Relaxed structures: Ru7Rh2Pt5

Biaxial strain was applied to Ru7Rh2Pt5 in the (10-10) plane. Positive strain is tensile. Indices refer to the conventional cell of the ordered crystal (P3m1). The atoms and the rest of the lattice relaxed, so that the only stress is the imposed one.

Ru7Rh2Pt5 (P3m1), +0.8% biaxial strain in the (10-10) plane, relaxed in PBEsol (VASP):
{"group": "Cm", "cell": {"a": 4.671, "b": 2.735, "c": 30.981, "beta": 90.06}, "sites": [["Pt", "2a", 0.1661, 0.5, 0.8245], ["Pt", "2a", 0.1689, 0.5, 0.243], ["Pt", "2a", 0.169, 0.5, 0.5344], ["Pt", "2a", 0.3314, 0, 0.3209], ["Pt", "2a", 0.3318, 0, 0.6125], ["Rh", "2a", 0.1678, 0.5, 0.3954], ["Rh", "2a", 0.333, 0, 0.0343], ["Ru", "2a", 0.1666, 0.5, 0.6853], ["Ru", "2a", 0.1668, 0.5, 0.9641], ["Ru", "2a", 0.1676, 0.5, 0.1042], ["Ru", "2a", 0.3319, 0, 0.7509], ["Ru", "2a", 0.332, 0, 0.8979], ["Ru", "2a", 0.3334, 0, 0.4623], ["Ru", "2a", 0.3336, 0, 0.1703]]}

Ru7Rh2Pt5 (P3m1), +0.8% biaxial strain in the (10-10) plane, relaxed in r2SCAN (VASP):
{"group": "Cm", "cell": {"a": 4.694, "b": 2.749, "c": 31.214, "beta": 90.1}, "sites": [["Pt", "2a", 0.1696, 0.5, 0.6792], ["Pt", "2a", 0.1697, 0.5, 0.387], ["Pt", "2a", 0.3297, 0, 0.4656], ["Pt", "2a", 0.33, 0, 0.7577], ["Pt", "2a", 0.3347, 0, 0.1753], ["Rh", "2a", 0.1665, 0.5, 0.9659], ["Rh", "2a", 0.3316, 0, 0.6042], ["Ru", "2a", 0.1657, 0.5, 0.5379], ["Ru", "2a", 0.1657, 0.5, 0.8306], ["Ru", "2a", 0.1684, 0.5, 0.1017], ["Ru", "2a", 0.1692, 0.5, 0.249], ["Ru", "2a", 0.3317, 0, 0.896], ["Ru", "2a", 0.3331, 0, 0.0361], ["Ru", "2a", 0.3345, 0, 0.3139]]}

Ru7Rh2Pt5 (P3m1), +1.6% biaxial strain in the (10-10) plane, relaxed in PBEsol (VASP):
{"group": "Cm", "cell": {"a": 4.643, "b": 2.757, "c": 31.227, "beta": 90.13}, "sites": [["Pt", "2a", 0.1653, 0.5, 0.8246], ["Pt", "2a", 0.1711, 0.5, 0.2426], ["Pt", "2a", 0.1715, 0.5, 0.5344], ["Pt", "2a", 0.3295, 0, 0.3209], ["Pt", "2a", 0.33, 0, 0.6129], ["Rh", "2a", 0.1689, 0.5, 0.3955], ["Rh", "2a", 0.333, 0, 0.0341], ["Ru", "2a", 0.1663, 0.5, 0.6857], ["Ru", "2a", 0.1672, 0.5, 0.964], ["Ru", "2a", 0.1688, 0.5, 0.1041], ["Ru", "2a", 0.3302, 0, 0.751], ["Ru", "2a", 0.3306, 0, 0.8981], ["Ru", "2a", 0.3337, 0, 0.4622], ["Ru", "2a", 0.3339, 0, 0.1699]]}

Ru7Rh2Pt5 (P3m1), +1.6% biaxial strain in the (10-10) plane, relaxed in r2SCAN (VASP):
{"group": "Cm", "cell": {"a": 4.666, "b": 2.771, "c": 31.462, "beta": 90.21}, "sites": [["Pt", "2a", 0.1636, 0.5, 0.8249], ["Pt", "2a", 0.1735, 0.5, 0.2418], ["Pt", "2a", 0.1741, 0.5, 0.5343], ["Pt", "2a", 0.3269, 0, 0.6135], ["Pt", "2a", 0.3273, 0, 0.3208], ["Rh", "2a", 0.1699, 0.5, 0.3959], ["Rh", "2a", 0.334, 0, 0.034], ["Ru", "2a", 0.1639, 0.5, 0.6866], ["Ru", "2a", 0.1673, 0.5, 0.9639], ["Ru", "2a", 0.1703, 0.5, 0.1038], ["Ru", "2a", 0.3282, 0, 0.7511], ["Ru", "2a", 0.3299, 0, 0.8986], ["Ru", "2a", 0.3353, 0, 0.462], ["Ru", "2a", 0.3356, 0, 0.1689]]}

Ru7Rh2Pt5 (P3m1), +2.4% biaxial strain in the (10-10) plane, relaxed in PBEsol (VASP):
{"group": "Cm", "cell": {"a": 4.617, "b": 2.779, "c": 31.473, "beta": 90.2}, "sites": [["Pt", "2a", 0.1646, 0.5, 0.8248], ["Pt", "2a", 0.1729, 0.5, 0.2421], ["Pt", "2a", 0.1737, 0.5, 0.5344], ["Pt", "2a", 0.3273, 0, 0.3208], ["Pt", "2a", 0.3284, 0, 0.6133], ["Rh", "2a", 0.1698, 0.5, 0.3956], ["Rh", "2a", 0.3331, 0, 0.034], ["Ru", "2a", 0.1662, 0.5, 0.6862], ["Ru", "2a", 0.1677, 0.5, 0.9639], ["Ru", "2a", 0.1701, 0.5, 0.1039], ["Ru", "2a", 0.3288, 0, 0.7512], ["Ru", "2a", 0.3294, 0, 0.8983], ["Ru", "2a", 0.3337, 0, 0.4621], ["Ru", "2a", 0.3342, 0, 0.1694]]}

Ru7Rh2Pt5 (P3m1), +2.4% biaxial strain in the (10-10) plane, other dimensions held, relaxed in PBEsol (VASP):
{"group": "Cm", "cell": {"a": 4.7, "b": 2.779, "c": 31.473, "beta": 90.0}, "sites": [["Pt", "2a", 0.166, 0.5, 0.1752], ["Pt", "2a", 0.1681, 0.5, 0.758], ["Pt", "2a", 0.17, 0.5, 0.4658], ["Pt", "2a", 0.3304, 0, 0.6791], ["Pt", "2a", 0.3327, 0, 0.3867], ["Rh", "2a", 0.1688, 0.5, 0.6042], ["Rh", "2a", 0.3327, 0, 0.966], ["Ru", "2a", 0.1669, 0.5, 0.0361], ["Ru", "2a", 0.1673, 0.5, 0.8961], ["Ru", "2a", 0.168, 0.5, 0.3138], ["Ru", "2a", 0.3315, 0, 0.1017], ["Ru", "2a", 0.3319, 0, 0.249], ["Ru", "2a", 0.3321, 0, 0.8306], ["Ru", "2a", 0.3335, 0, 0.5379]]}
